Relaxed structures: In3Ga5P8

One point defect at a time was put into In3Ga5P8: P vacancy (site 2 of 5); Ga vacancy (site 2 of 3); Li interstitial. The perfect cell has 32 atoms. Its lattice was held, and the atoms relaxed.

In3Ga5P8 (Amm2), relaxed in r2SCAN:
{"group": "Amm2", "cell": {"a": 3.965, "b": 15.868, "c": 11.295}, "sites": [["Ga", "2a", 0, 0, 0.2499], ["Ga", "4e", 0.5, 0.1223, 0.0067], ["Ga", "4e", 0.5, 0.1236, 0.4932], ["In", "2a", 0, 0, 0.7491], ["In", "4d", 0, 0.2488, 0.7501], ["P", "2b", 0.5, 0, 0.3698], ["P", "2b", 0.5, 0, 0.8867], ["P", "4d", 0, 0.1191, 0.1244], ["P", "4d", 0, 0.1243, 0.6096], ["P", "4e", 0.5, 0.2466, 0.8882]]}

In3Ga5P8 (Amm2), relaxed in PBEsol:
{"group": "Amm2", "cell": {"a": 3.953, "b": 15.817, "c": 11.249}, "sites": [["Ga", "2a", 0, 0, 0.25], ["Ga", "4e", 0.5, 0.1224, 0.0068], ["Ga", "4e", 0.5, 0.1235, 0.4932], ["In", "2a", 0, 0, 0.7491], ["In", "4d", 0, 0.2487, 0.75], ["P", "2b", 0.5, 0, 0.3699], ["P", "2b", 0.5, 0, 0.8866], ["P", "4d", 0, 0.1192, 0.1244], ["P", "4d", 0, 0.1243, 0.6097], ["P", "4e", 0.5, 0.2467, 0.888]]}

In3Ga5P8 (Amm2), relaxed in r2SCAN+D4:
{"group": "Amm2", "cell": {"a": 3.95, "b": 15.81, "c": 11.256}, "sites": [["Ga", "2a", 0, 0, 0.25], ["Ga", "4e", 0.5, 0.1224, 0.0069], ["Ga", "4e", 0.5, 0.1235, 0.493], ["In", "2a", 0, 0, 0.7491], ["In", "4d", 0, 0.2487, 0.75], ["P", "2b", 0.5, 0, 0.3697], ["P", "2b", 0.5, 0, 0.8868], ["P", "4d", 0, 0.1191, 0.1245], ["P", "4d", 0, 0.1242, 0.6095], ["P", "4e", 0.5, 0.2465, 0.8882]]}

A neutral P vacancy (site 2 of 5) in In3Ga5P8 (Amm2), 32-atom cell, spin-polarized, relaxed in r2SCAN:
31
Lattice="7.9296 0 0 3.9648 -7.9342 -5.6476 -3.9648 7.9342 -5.6476" pbc="T T T"
P 7.93 -1.899 -9.874
P 0 1.881 -9.899
P 3.965 1.891 -9.854
Ga 3.965 -0.082 -8.504
Ga 0 0.008 -8.478
In 0 3.957 -8.471
In 7.93 -3.962 -8.409
P 1.992 -0.022 -7.123
P 5.937 -0.022 -7.123
P 5.922 -4.026 -6.894
P 9.937 -4.026 -6.894
P -1.988 4.006 -6.9
P 1.988 4.006 -6.9
Ga 2.148 1.94 -5.783
Ga 5.782 1.94 -5.783
Ga 1.98 -1.959 -5.699
Ga 5.95 -1.959 -5.699
Ga 5.975 -6.005 -5.566
Ga 9.885 -6.005 -5.566
Ga -1.992 5.993 -5.573
Ga 1.992 5.993 -5.573
P 3.965 -1.974 -4.381
P 7.93 -1.746 -4.372
P 3.965 1.956 -4.323
P 0 5.867 -4.236
In 0 0.517 -2.987
In 7.93 -3.849 -2.854
In 0 3.562 -2.892
In 3.965 -0.043 -2.755
P 1.922 0.011 -1.3
P 6.008 0.011 -1.3

A neutral P vacancy (site 2 of 5) in In3Ga5P8 (Amm2), 32-atom cell, spin-polarized, relaxed in PBEsol:
31
Lattice="7.9056 0 0 3.9528 -7.9086 -5.6247 -3.9528 7.9086 -5.6247" pbc="T T T"
P 0 1.876 -9.858
P 7.906 -1.893 -9.832
P 3.953 1.887 -9.821
Ga 3.953 -0.069 -8.457
In 7.906 -3.952 -8.375
Ga 0 0.007 -8.437
In 0 3.945 -8.432
P 1.981 -0.02 -7.082
P 5.924 -0.02 -7.082
P 2.011 -4.016 -6.879
P 5.895 -4.016 -6.879
P -1.975 3.984 -6.858
P 1.975 3.984 -6.858
Ga 1.975 -1.96 -5.676
Ga 5.93 -1.96 -5.676
Ga 2.103 1.925 -5.716
Ga 5.803 1.925 -5.716
Ga 5.95 -5.988 -5.551
Ga 9.861 -5.988 -5.551
Ga -1.993 5.982 -5.559
Ga 1.993 5.982 -5.559
P 3.953 -1.969 -4.359
P 7.906 -1.759 -4.349
P 3.953 1.946 -4.294
P 0 5.869 -4.228
In 0 0.528 -3.039
In 0 3.576 -2.91
In 7.906 -3.853 -2.823
In 3.953 -0.043 -2.735
P 1.893 0.017 -1.318
P 6.012 0.017 -1.318

A neutral P vacancy (site 2 of 5) in In3Ga5P8 (Amm2), 32-atom cell, spin-polarized, relaxed in r2SCAN+D4:
31
Lattice="7.8997 0 0 3.9499 -7.9048 -5.6278 -3.9499 7.9048 -5.6278" pbc="T T T"
P 0 1.873 -9.863
P 7.9 -1.891 -9.838
P 3.95 1.885 -9.821
Ga 3.95 -0.077 -8.469
In 7.9 -3.949 -8.379
Ga 0 0.007 -8.445
In 0 3.943 -8.44
P 1.983 -0.02 -7.094
P 5.917 -0.02 -7.094
P 2.004 -4.013 -6.874
P 5.895 -4.013 -6.874
P -1.978 3.988 -6.868
P 1.978 3.988 -6.868
Ga 1.974 -1.955 -5.682
Ga 5.926 -1.955 -5.682
Ga 2.126 1.93 -5.747
Ga 5.774 1.93 -5.747
Ga -1.987 5.974 -5.555
Ga 1.987 5.974 -5.555
Ga 5.95 -5.984 -5.548
Ga 9.85 -5.984 -5.548
P 3.95 -1.967 -4.366
P 7.9 -1.745 -4.357
P 3.95 1.947 -4.305
P 0 5.854 -4.222
In 0 0.522 -3.001
In 0 3.553 -2.897
In 7.9 -3.837 -2.838
In 3.95 -0.044 -2.742
P 1.907 0.012 -1.302
P 5.993 0.012 -1.302

A neutral Ga vacancy (site 2 of 3) in In3Ga5P8 (Amm2), 32-atom cell, relaxed in r2SCAN:
31
Lattice="7.9296 0 0 3.9648 -7.9342 -5.6476 -3.9648 7.9342 -5.6476" pbc="T T T"
P 3.95 -1.893 -9.86
P 7.945 -1.893 -9.86
P 0.004 1.87 -9.889
P 3.961 1.87 -9.889
In 3.881 -3.974 -8.379
In 8.013 -3.974 -8.379
Ga 0.036 0 -8.417
Ga 3.929 0 -8.417
P 1.982 0.049 -7.054
P 5.947 -0.008 -7.118
P 5.947 -4.046 -6.92
P -1.982 4.015 -6.941
P 1.982 4.064 -6.931
P 1.982 -3.888 -6.672
Ga 5.947 -1.986 -5.722
Ga 1.982 2.004 -5.716
Ga 5.947 1.959 -5.729
Ga 5.947 -6.018 -5.578
Ga 9.912 -5.997 -5.593
Ga -1.982 5.982 -5.58
Ga 1.982 6.005 -5.543
P 3.904 -2.013 -4.558
P 7.99 -2.013 -4.558
P -0.016 1.995 -4.383
P 3.981 1.995 -4.383
In 3.968 -3.91 -2.881
In 7.927 -3.91 -2.881
In 3.951 -0.075 -2.913
In 7.943 -0.075 -2.913
P 1.982 -0.024 -1.315
P 5.947 -0.02 -1.324

A neutral Ga vacancy (site 2 of 3) in In3Ga5P8 (Amm2), 32-atom cell, relaxed in PBEsol:
31
Lattice="7.9056 0 0 3.9528 -7.9086 -5.6247 -3.9528 7.9086 -5.6247" pbc="T T T"
P 3.937 -1.888 -9.814
P 7.921 -1.888 -9.814
P 0.003 1.86 -9.842
P 3.95 1.86 -9.842
Ga 0.043 -0.005 -8.363
Ga 3.91 -0.005 -8.363
In 3.855 -3.958 -8.327
In 8.004 -3.958 -8.327
P 5.929 -0.018 -7.077
P 1.976 -0.003 -6.975
P 5.929 -4.031 -6.88
P -1.976 4.001 -6.921
P 1.976 4.057 -6.923
P 1.976 -3.794 -6.574
Ga 5.929 -1.981 -5.658
Ga 1.976 1.999 -5.698
Ga 5.929 1.952 -5.707
Ga 5.929 -6.005 -5.554
Ga 9.882 -5.963 -5.577
Ga -1.976 5.958 -5.558
Ga 1.976 5.99 -5.525
P 3.811 -2.016 -4.607
P 8.047 -2.016 -4.607
P -0.017 1.994 -4.357
P 3.97 1.994 -4.357
In 3.951 -3.879 -2.89
In 7.908 -3.879 -2.89
In 3.932 -0.098 -2.923
In 7.927 -0.098 -2.923
P 1.976 -0.031 -1.32
P 5.929 -0.016 -1.341

A neutral Ga vacancy (site 2 of 3) in In3Ga5P8 (Amm2), 32-atom cell, relaxed in r2SCAN+D4:
31
Lattice="7.8997 0 0 3.9499 -7.9048 -5.6278 -3.9499 7.9048 -5.6278" pbc="T T T"
P 0.004 1.859 -9.851
P 3.946 1.859 -9.851
P 3.934 -1.886 -9.823
P 7.915 -1.886 -9.823
Ga 0.038 -0.003 -8.381
Ga 3.912 -0.003 -8.381
In 3.862 -3.958 -8.344
In 7.988 -3.958 -8.344
P 5.925 -0.01 -7.091
P 1.975 0.034 -7.011
P 5.925 -4.032 -6.892
P -1.975 4.001 -6.919
P 1.975 4.052 -6.911
P 1.975 -3.855 -6.627
Ga 5.925 -1.978 -5.695
Ga 1.975 1.999 -5.696
Ga 5.925 1.952 -5.711
Ga 5.925 -5.998 -5.558
Ga 9.875 -5.974 -5.572
Ga -1.975 5.959 -5.56
Ga 1.975 5.984 -5.523
P 3.867 -2.006 -4.564
P 7.983 -2.006 -4.564
P -0.017 1.991 -4.366
P 3.967 1.991 -4.366
In 3.951 -3.89 -2.879
In 7.899 -3.89 -2.879
In 3.933 -0.081 -2.91
In 7.916 -0.081 -2.91
P 1.975 -0.025 -1.313
P 5.925 -0.02 -1.325

A neutral Li interstitial in In3Ga5P8 (Amm2), 32-atom cell, relaxed in r2SCAN:
33
Lattice="7.9296 0 0 3.9648 -7.9342 -5.6476 -3.9648 7.9342 -5.6476" pbc="T T T"
P 3.958 -1.858 -9.901
P 7.936 -1.858 -9.901
P 0 1.887 -9.887
P 3.965 1.887 -9.887
In 3.9 -3.918 -8.476
In 7.995 -3.918 -8.476
Ga 0.003 0.013 -8.464
Ga 3.962 0.013 -8.464
P 1.982 0 -7.122
P 5.947 0.003 -7.125
P 5.947 -4.025 -6.936
P 9.912 -4.012 -6.873
P -1.982 4.02 -6.907
P 1.982 4.024 -6.908
Ga 1.982 1.961 -5.755
Ga 1.982 -1.941 -5.712
Ga 5.947 -1.949 -5.738
Ga 5.947 1.959 -5.734
Ga -1.982 5.989 -5.573
Ga 1.982 5.978 -5.551
Ga 5.947 -5.999 -5.542
Ga 9.912 -5.994 -5.549
P 3.973 -2.005 -4.429
P 7.921 -2.005 -4.429
P -0.003 1.973 -4.391
P 3.968 1.973 -4.391
Li 1.982 1.972 -2.86
In 3.966 -3.96 -2.819
In 7.929 -3.96 -2.819
In 4.031 -0.072 -2.848
In 7.863 -0.072 -2.848
P 1.982 -0.001 -1.316
P 5.947 -0.008 -1.246

A neutral Li interstitial in In3Ga5P8 (Amm2), 32-atom cell, relaxed in PBEsol:
33
Lattice="7.9056 0 0 3.9528 -7.9086 -5.6247 -3.9528 7.9086 -5.6247" pbc="T T T"
P 3.947 -1.853 -9.86
P 7.912 -1.853 -9.86
P 0 1.883 -9.847
P 3.953 1.883 -9.847
In 3.89 -3.908 -8.442
In 7.969 -3.908 -8.442
Ga 0.003 0.013 -8.429
Ga 3.949 0.013 -8.429
P 1.976 0 -7.093
P 5.929 0.002 -7.097
P 5.929 -4.009 -6.906
P -1.976 4.007 -6.882
P 1.976 4.011 -6.881
P 9.882 -3.998 -6.845
Ga 1.976 -1.932 -5.689
Ga 5.929 -1.939 -5.712
Ga 1.976 1.953 -5.73
Ga 5.929 1.951 -5.714
Ga 5.929 -5.979 -5.521
Ga 9.882 -5.972 -5.526
Ga -1.976 5.965 -5.547
Ga 1.976 5.956 -5.529
P 3.96 -2 -4.41
P 7.898 -2 -4.41
P -0.006 1.967 -4.374
P 3.958 1.967 -4.374
In 3.954 -3.948 -2.808
In 7.904 -3.948 -2.808
In 4.017 -0.07 -2.836
In 7.841 -0.07 -2.836
Li 1.976 1.965 -2.848
P 1.976 -0.005 -1.309
P 5.929 -0.007 -1.241

A neutral Li interstitial in In3Ga5P8 (Amm2), 32-atom cell, relaxed in r2SCAN+D4:
33
Lattice="7.8997 0 0 3.9499 -7.9048 -5.6278 -3.9499 7.9048 -5.6278" pbc="T T T"
P 3.943 -1.849 -9.865
P 7.907 -1.849 -9.865
P 0 1.879 -9.851
P 3.949 1.879 -9.851
In 3.883 -3.904 -8.448
In 7.966 -3.904 -8.448
Ga 0.003 0.013 -8.43
Ga 3.947 0.013 -8.43
P 1.975 0.001 -7.099
P 5.925 0.004 -7.102
P 5.925 -4.012 -6.913
P -1.975 4.007 -6.882
P 1.975 4.011 -6.881
P 9.875 -3.999 -6.846
Ga 1.975 -1.931 -5.695
Ga 5.925 -1.941 -5.722
Ga 1.975 1.952 -5.736
Ga 5.925 1.951 -5.716
Ga -1.975 5.968 -5.551
Ga 5.925 -5.978 -5.522
Ga 9.875 -5.972 -5.525
Ga 1.975 5.956 -5.528
P 3.959 -1.998 -4.417
P 7.891 -1.998 -4.417
P -0.004 1.964 -4.378
P 3.954 1.964 -4.378
Li 1.975 1.963 -2.851
In 3.951 -3.944 -2.809
In 7.899 -3.944 -2.809
In 4.017 -0.073 -2.838
In 7.832 -0.073 -2.838
P 1.975 -0.002 -1.312
P 5.925 -0.008 -1.239
